Relaxed structures: MgCd3Zn2O6

One point defect at a time was put into MgCd3Zn2O6: O vacancy (site 3 of 6); O vacancy (site 5 of 6); Cd vacancy (site 3 of 3). The perfect cell has 36 atoms. Its lattice was held, and the atoms relaxed.

MgCd3Zn2O6 (P3m1), relaxed in r2SCAN (VASP):
{"group": "P3m1", "cell": {"a": 3.407, "c": 16.807}, "sites": [["Cd", "1b", "1/3", "2/3", 0.8361], ["Cd", "1c", "2/3", "1/3", 0.0207], ["Cd", "1c", "2/3", "1/3", 0.6517], ["Mg", "1c", "2/3", "1/3", 0.3326], ["O", "1b", "1/3", "2/3", 0.3017], ["O", "1b", "1/3", "2/3", 0.5986], ["O", "1b", "1/3", "2/3", 0.9667], ["O", "1c", "2/3", "1/3", 0.1529], ["O", "1c", "2/3", "1/3", 0.449], ["O", "1c", "2/3", "1/3", 0.7823], ["Zn", "1b", "1/3", "2/3", 0.1854], ["Zn", "1b", "1/3", "2/3", 0.4829]]}

A neutral O vacancy (site 3 of 6) in MgCd3Zn2O6 (P3m1), 36-atom cell, relaxed in r2SCAN (VASP):
{"group": "P31m", "cell": {"a": 5.901, "c": 16.807}, "sites": [["Cd", "1a", 0, 0, 0.8379], ["Cd", "2b", "1/3", "2/3", 0.828], ["Cd", "3c", 0, 0.661, 0.0188], ["Cd", "3c", 0, 0.7158, 0.645], ["Mg", "3c", 0, 0.6667, 0.3348], ["O", "1a", 0, 0, 0.3041], ["O", "1a", 0, 0, 0.9693], ["O", "2b", "1/3", "2/3", 0.3045], ["O", "2b", "1/3", "2/3", 0.6054], ["O", "2b", "1/3", "2/3", 0.9621], ["O", "3c", 0, 0.666, 0.1537], ["O", "3c", 0, 0.6706, 0.4534], ["O", "3c", 0, 0.6742, 0.7773], ["Zn", "1a", 0, 0, 0.1856], ["Zn", "1a", 0, 0, 0.4855], ["Zn", "2b", "1/3", "2/3", 0.1863], ["Zn", "2b", "1/3", "2/3", 0.4895]]}

A neutral O vacancy (site 3 of 6) in MgCd3Zn2O6 (P3m1), 36-atom cell, relaxed in PBEsol (Quantum ESPRESSO):
{"group": "P31m", "cell": {"a": 5.884, "c": 16.738}, "sites": [["Cd", "1a", 0, 0, 0.8381], ["Cd", "2b", "1/3", "2/3", 0.8275], ["Cd", "3c", 0, 0.6605, 0.0182], ["Cd", "3c", 0, 0.7166, 0.6451], ["Mg", "3c", 0, 0.667, 0.3348], ["O", "1a", 0, 0, 0.3036], ["O", "1a", 0, 0, 0.969], ["O", "2b", "1/3", "2/3", 0.3043], ["O", "2b", "1/3", "2/3", 0.6067], ["O", "2b", "1/3", "2/3", 0.9613], ["O", "3c", 0, 0.6659, 0.1528], ["O", "3c", 0, 0.6708, 0.4547], ["O", "3c", 0, 0.6748, 0.7771], ["Zn", "1a", 0, 0, 0.1847], ["Zn", "1a", 0, 0, 0.4878], ["Zn", "2b", "1/3", "2/3", 0.1856], ["Zn", "2b", "1/3", "2/3", 0.4901]]}

A neutral O vacancy (site 5 of 6) in MgCd3Zn2O6 (P3m1), 36-atom cell, relaxed in r2SCAN (VASP):
{"group": "P31m", "cell": {"a": 5.901, "c": 16.807}, "sites": [["Cd", "1a", 0, 0, 0.8546], ["Cd", "2b", "1/3", "2/3", 0.839], ["Cd", "3c", 0, 0.6706, 0.6561], ["Cd", "3c", 0, 0.7105, 0.0126], ["Mg", "3c", 0, 0.6649, 0.3304], ["O", "1a", 0, 0, 0.2998], ["O", "1a", 0, 0, 0.5992], ["O", "2b", "1/3", "2/3", 0.2971], ["O", "2b", "1/3", "2/3", 0.6026], ["O", "2b", "1/3", "2/3", 0.9721], ["O", "3c", 0, 0.665, 0.4486], ["O", "3c", 0, 0.6689, 0.1459], ["O", "3c", 0, 0.68, 0.7889], ["Zn", "1a", 0, 0, 0.1827], ["Zn", "1a", 0, 0, 0.4824], ["Zn", "2b", "1/3", "2/3", 0.1788], ["Zn", "2b", "1/3", "2/3", 0.485]]}

A neutral O vacancy (site 5 of 6) in MgCd3Zn2O6 (P3m1), 36-atom cell, relaxed in PBEsol (Quantum ESPRESSO):
{"group": "P31m", "cell": {"a": 5.884, "c": 16.738}, "sites": [["Cd", "1a", 0, 0, 0.856], ["Cd", "2b", "1/3", "2/3", 0.8394], ["Cd", "3c", 0, 0.6706, 0.6572], ["Cd", "3c", 0, 0.7118, 0.0114], ["Mg", "3c", 0, 0.665, 0.3299], ["O", "1a", 0, 0, 0.2988], ["O", "1a", 0, 0, 0.6003], ["O", "2b", "1/3", "2/3", 0.296], ["O", "2b", "1/3", "2/3", 0.6037], ["O", "2b", "1/3", "2/3", 0.9725], ["O", "3c", 0, 0.6651, 0.4493], ["O", "3c", 0, 0.6689, 0.1445], ["O", "3c", 0, 0.6807, 0.7898], ["Zn", "1a", 0, 0, 0.1814], ["Zn", "1a", 0, 0, 0.4832], ["Zn", "2b", "1/3", "2/3", 0.1774], ["Zn", "2b", "1/3", "2/3", 0.4857]]}

A neutral Cd vacancy (site 3 of 3) in MgCd3Zn2O6 (P3m1), 36-atom cell, spin-polarized, relaxed in r2SCAN (VASP):
{"group": "P31m", "cell": {"a": 5.901, "c": 16.807}, "sites": [["Cd", "1a", 0, 0, 0.0184], ["Cd", "2b", "1/3", "2/3", 0.0211], ["Cd", "2b", "1/3", "2/3", 0.6529], ["Cd", "3c", 0, 0.331, 0.8352], ["Mg", "1a", 0, 0, 0.3304], ["Mg", "2b", "1/3", "2/3", 0.3321], ["O", "1a", 0, 0, 0.1528], ["O", "1a", 0, 0, 0.4471], ["O", "1a", 0, 0, 0.7881], ["O", "2b", "1/3", "2/3", 0.154], ["O", "2b", "1/3", "2/3", 0.4494], ["O", "2b", "1/3", "2/3", 0.7821], ["O", "3c", 0, 0.3336, 0.302], ["O", "3c", 0, 0.336, 0.967], ["O", "3c", 0, 0.3376, 0.5975], ["Zn", "3c", 0, 0.3283, 0.483], ["Zn", "3c", 0, 0.333, 0.185]]}

A neutral Cd vacancy (site 3 of 3) in MgCd3Zn2O6 (P3m1), 36-atom cell, spin-polarized, relaxed in PBEsol (Quantum ESPRESSO) (doubtful):
{"group": "P31m", "cell": {"a": 5.884, "c": 16.738}, "sites": [["Cd", "1a", 0, 0, 0.0161], ["Cd", "2b", "1/3", "2/3", 0.0214], ["Cd", "2b", "1/3", "2/3", 0.6514], ["Cd", "3c", 0, 0.3347, 0.8352], ["Mg", "1a", 0, 0, 0.3311], ["Mg", "2b", "1/3", "2/3", 0.3316], ["O", "1a", 0, 0, 0.1503], ["O", "1a", 0, 0, 0.4488], ["O", "1a", 0, 0, 0.7933], ["O", "2b", "1/3", "2/3", 0.1535], ["O", "2b", "1/3", "2/3", 0.4499], ["O", "2b", "1/3", "2/3", 0.7814], ["O", "3c", 0, 0.3329, 0.3012], ["O", "3c", 0, 0.3381, 0.9666], ["O", "3c", 0, 0.3406, 0.599], ["Zn", "3c", 0, 0.3295, 0.4846], ["Zn", "3c", 0, 0.3316, 0.184]]}
